Crystal record: Sr6CuN (C2/m)

This crystal was derived from Sr6AuN (C2/m) by replacing Au by Cu.

Method
Our DFT code relaxed the cell in r2SCAN, with our DFT code's soft PAW datasets, plane waves to 500 eV, Gaussian smearing of 0.1 eV. A copy was also relaxed with PBEsol (our DFT code), the machine-learned potential PET-MAD-S 1.6 and r2SCAN+D3(BJ) (our DFT code).

Computing times, on virtual CPUs of a shared AMD EPYC server
Method | k-points | One run
r2SCAN (our DFT code) | 7×7×6 | 2 min on 1 CPU
PBEsol (our DFT code) | 7×7×6 | 76 s on 1 CPU
MS-B86bl (VASP) | 7×7×6 | not given
r2SCAN+D3(BJ) (our DFT code) | 7×7×6 | 76 s on 1 CPU
PET-MAD-S 1.6 | n/a | under 1 s on 1 CPU
One run is the wall time to compute the 8-atom cell from scratch, at fixed geometry with those k-points, plus any analysis of its bands, orbitals and charges, which differs between methods.

The density of states is a broadened average over interpolated bands, and can be 20% or more from the value at the Fermi level itself.

Structure
The crystal is monoclinic (C2/m). Its primitive cell in extended XYZ format, in Å:
8
Lattice="3.6482 -6.3189 -0.0201 3.6482 6.3189 -0.0201 -2.0426 0 6.8401" pbc="T T T"
N 2.627 0 3.4
Sr 0.438 0 4.856
Sr 4.816 0 1.943
Sr 3.661 -1.866 5.001
Sr 1.593 1.866 1.799
Sr 1.593 -1.866 1.799
Sr 3.661 1.866 5.001
Cu 0 0 0

Properties
Property | Method and value
Formation energy (eV/atom) | r2SCAN gives −0.198, PBEsol gives −0.173, PET-MAD-S 1.6 gives −0.193, r2SCAN+D3(BJ) gives −0.197
Volume per atom (Å³) | r2SCAN gives 39.36, PBEsol gives 37.34, PET-MAD-S 1.6 gives 39.06, r2SCAN+D3(BJ) gives 38.43
Bulk modulus (GPa) | PBEsol gives 19, PET-MAD-S 1.6 gives 18
Density of states at E_F (states/eV per atom) | r2SCAN gives 0.71, PBEsol gives 0.77, r2SCAN+D3(BJ) gives 0.72
Shear modulus (GPa) | PBEsol gives 11, PET-MAD-S 1.6 gives 11
Debye temperature from elasticity (K) | PBEsol gives 179, PET-MAD-S 1.6 gives 183

It has no band gap in r2SCAN, and the states at the Fermi level are mainly Sr s and Sr d.

Stability
At 0 K, r2SCAN finds no imaginary vibration at the zone centre.